Crystal record: Co2Al2Si (P-3m1)

The starting structure is a calculated one from the Alexandria database (agm003194204).

Method
We optimised the atoms and lattice with plane-wave r2SCAN in our DFT code, keeping the symmetry. For comparison we relaxed it with the hybrid HSE06 (our DFT code), PBEsol (our DFT code) and the machine-learned potential MACE-MPA-0.

Computing times, on virtual CPUs of a shared AMD EPYC server
Method | k-points | One run
r2SCAN (our DFT code) | 12×12×8 | 39 s on 1 CPU
r2SCAN (VASP) | 12×12×8 | not given
PBEsol (our DFT code) | 12×12×8 | 28 s on 1 CPU
r2SCAN+SOC (VASP) | 12×12×8 | not given
SCAN (VASP) | 12×12×8 | not given
mBEEF (VASP) | 12×12×8 | not given
HSE06 (our DFT code) | 10×10×7 | 27 s on 4 CPUs
RPA@PBEsol (VASP) | n/a | not given
MACE-MPA-0 | n/a | under 1 s on 1 CPU
PBEsol+DMFT (w2dynamics) | 16×16×10 | not given
One run is the wall time to compute the 5-atom cell from scratch, at fixed geometry with those k-points, plus any analysis of its bands, orbitals and charges, which differs between methods. The RPA's time for a cell covers about twenty starts of its program, on the primitive cell and several k-meshes, which count as one run. DMFT's k-points and times are for primitive cells, which can have fewer atoms, and one run covers its bands and all the iterations of its loop.

The properties listed below are for a state with no moment on Co. HSE06 tends to make a metal's bands too wide and its moments too large, so a GGA is often nearer to measurement. The density of states is a broadened average over interpolated bands, and can be 20% or more from the value at the Fermi level itself.

Structure
Trigonal, P-3m1 (No. 164), with a = 3.861 Å, c = 4.906 Å
Al 2d (2/3, 1/3, 0.356)
Si 1a (0, 0, 0)
Co 2d (1/3, 2/3, 0.138)

Properties
Property | Method and value
Formation energy (eV/atom) | r2SCAN gives −0.466, HSE06 gives −0.335, PBEsol gives −0.587, MACE-MPA-0 gives −0.545
Volume per atom (Å³) | r2SCAN gives 12.67, HSE06 gives 12.49, PBEsol gives 12.64, MACE-MPA-0 gives 12.98
Bulk modulus (GPa) | r2SCAN gives 175, HSE06 gives 180, PBEsol gives 172, MACE-MPA-0 gives 183
Density of states at E_F (states/eV per atom) | r2SCAN gives 0.59, HSE06 gives 0.42, PBEsol gives 0.61
Shear modulus (GPa) | r2SCAN gives 106, HSE06 gives 104, PBEsol gives 100, MACE-MPA-0 gives 95
Debye temperature from elasticity (K) | r2SCAN gives 637, HSE06 gives 631, PBEsol gives 620, MACE-MPA-0 gives 610
Highest phonon at Γ (cm⁻¹) | HSE06 gives 394, PBEsol gives 394, MACE-MPA-0 gives 344

It has no band gap in r2SCAN, and the states at the Fermi level are mainly Co d. It has none in HSE06 either. Dynamical mean-field theory (PBEsol+DMFT in w2dynamics; U = 7.3 eV and J = 0.88 eV on Co d) describes the paramagnet at 600 K. Such results depend on U and J. The paramagnet is a Fermi liquid. It has a mass enhancement of 1.3 and no large unscreened d moment.

Stability
At 0 K, PBEsol finds no imaginary vibration at the zone centre. The RPA's numerical error is about 5 meV per atom in a crystal with a clear gap and 15 in one without (40 in a magnetic metal), or at times three times that, so it doesn't resolve smaller differences. Its formation energies count from magnetic elements whose own energies can be 0.1 to 0.2 eV per atom off. In RPA@PBEsol (VASP), at the r2SCAN geometry and so with some strain energy, this crystal's formation energy from the elements is −0.427 eV/atom.